Relaxed structures: HfTi2GeO8

One point defect at a time was put into HfTi2GeO8: O vacancy (next to 2 Ge and 1 Ti); Ti vacancy (site 2 of 2). The perfect cell has 36 atoms. Its lattice was held, and the atoms relaxed.

HfTi2GeO8 (Pmmm), relaxed in PBEsol (VASP):
{"group": "Pmmm", "cell": {"a": 2.999, "b": 6.54, "c": 6.546}, "sites": [["Ge", "1h", 0.5, 0.5, 0.5], ["Hf", "1b", 0.5, 0, 0], ["O", "2o", 0.5, 0.3132, 0], ["O", "2p", 0.5, 0.199, 0.5], ["O", "2q", 0, 0, 0.2061], ["O", "2r", 0, 0.5, 0.3097], ["Ti", "1c", 0, 0, 0.5], ["Ti", "1e", 0, 0.5, 0]]}

A neutral O vacancy (next to 2 Ge and 1 Ti) in HfTi2GeO8 (Pmmm), 36-atom cell, relaxed in PBEsol (VASP):
{"group": "Pmm2", "cell": {"a": 6.54, "b": 8.996, "c": 6.546}, "sites": [["Ge", "1d", 0.5, 0.5, 0.5072], ["Ge", "2h", 0.5, 0.1761, 0.4997], ["Hf", "1b", 0, 0.5, 0.9853], ["Hf", "2g", 0, 0.1666, 0.0065], ["O", "1a", 0, 0, 0.2086], ["O", "1a", 0, 0, 0.7971], ["O", "1c", 0.5, 0, 0.6916], ["O", "2f", 0.1995, 0.5, 0.5043], ["O", "2f", 0.313, 0.5, 0.9957], ["O", "2g", 0, 0.3271, 0.7918], ["O", "2g", 0, 0.3387, 0.203], ["O", "2h", 0.5, 0.3333, 0.6913], ["O", "2h", 0.5, 0.3417, 0.307], ["O", "4i", 0.2006, 0.1657, 0.4946], ["O", "4i", 0.3146, 0.1637, 0.0104], ["Ti", "1a", 0, 0, 0.5043], ["Ti", "1c", 0.5, 0, 0.9679], ["Ti", "2g", 0, 0.3327, 0.4957], ["Ti", "2h", 0.5, 0.3339, 0.0092]]}

A neutral Ti vacancy (site 2 of 2) in HfTi2GeO8 (Pmmm), 36-atom cell, spin-polarized, relaxed in PBEsol (VASP):
{"group": "Pmmm", "cell": {"a": 6.54, "b": 6.546, "c": 8.996}, "sites": [["Ge", "1h", 0.5, 0.5, 0.5], ["Ge", "2t", 0.5, 0.5, 0.1641], ["Hf", "1c", 0, 0, 0.5], ["Hf", "2q", 0, 0, 0.1626], ["O", "2j", 0.313, 0, 0.5], ["O", "2l", 0.2052, 0.5, 0.5], ["O", "2m", 0, 0.2009, 0], ["O", "2o", 0.5, 0.3088, 0], ["O", "4u", 0, 0.2086, 0.3356], ["O", "4v", 0.5, 0.3069, 0.3363], ["O", "4w", 0.3149, 0, 0.1683], ["O", "4x", 0.2218, 0.5, 0.1863], ["Ti", "1b", 0.5, 0, 0], ["Ti", "2r", 0, 0.5, 0.3129], ["Ti", "2s", 0.5, 0, 0.3336]]}
